Crystal record: Zr7Nb2 (P-6m2)

This crystal was built from Ti7Nb2 (P-6m2; itself made from Ti by substitution) by replacing Ti by Zr.

We optimised the atoms and lattice with plane-wave PBE in GPAW, keeping the symmetry. For comparison we relaxed it with the machine-learned potential PET-MAD-S 1.6.

Computing times, on virtual CPUs of a shared server
Method | k-points | One run
PBE (GPAW) | 8×8×4 | 5.4 min on 4 CPUs
r2SCAN (VASP) | 8×8×4 | not given
PET-MAD-S 1.6 | n/a | under 1 s on 1 CPU
One run is the wall time to compute the 9-atom cell from scratch, at fixed geometry with those k-points, plus any analysis of its bands, orbitals and charges, which differs between methods.

The density of states is a broadened average over interpolated bands, and can be 20% or more from the value at the Fermi level itself.

Method | Formation energy (eV/atom) | Volume per atom (Å³) | Bulk modulus (GPa) | Density of states at E_F (states/eV per atom)
PBE | 0.080 | 21.91 | n/a | 1.20
PET-MAD-S 1.6 | 0.071 | 22.04 | 97 | n/a

It has no band gap in PBE, and the states at the Fermi level are mainly Zr d and Nb d.

At 0 K, PET-MAD-S 1.6 finds no imaginary vibration in a supercell of 36 atoms. In PBE it is unstable against its elements.

The crystal is hexagonal (P-6m2). Its primitive cell in POSCAR format:
Zr7Nb2
1.0
0 2.4919 -4.3162
0 2.4919 4.3162
9.1676 0 0
Zr Nb
7 2
Direct
0.6667 0.3333 0.6692
0.3333 0.6667 0.8341
0.6667 0.3333 0
0.3333 0.6667 0.1659
0.6667 0.3333 0.3308
0 0 0.5
0.3333 0.6667 0.5
0 0 0.841
0 0 0.159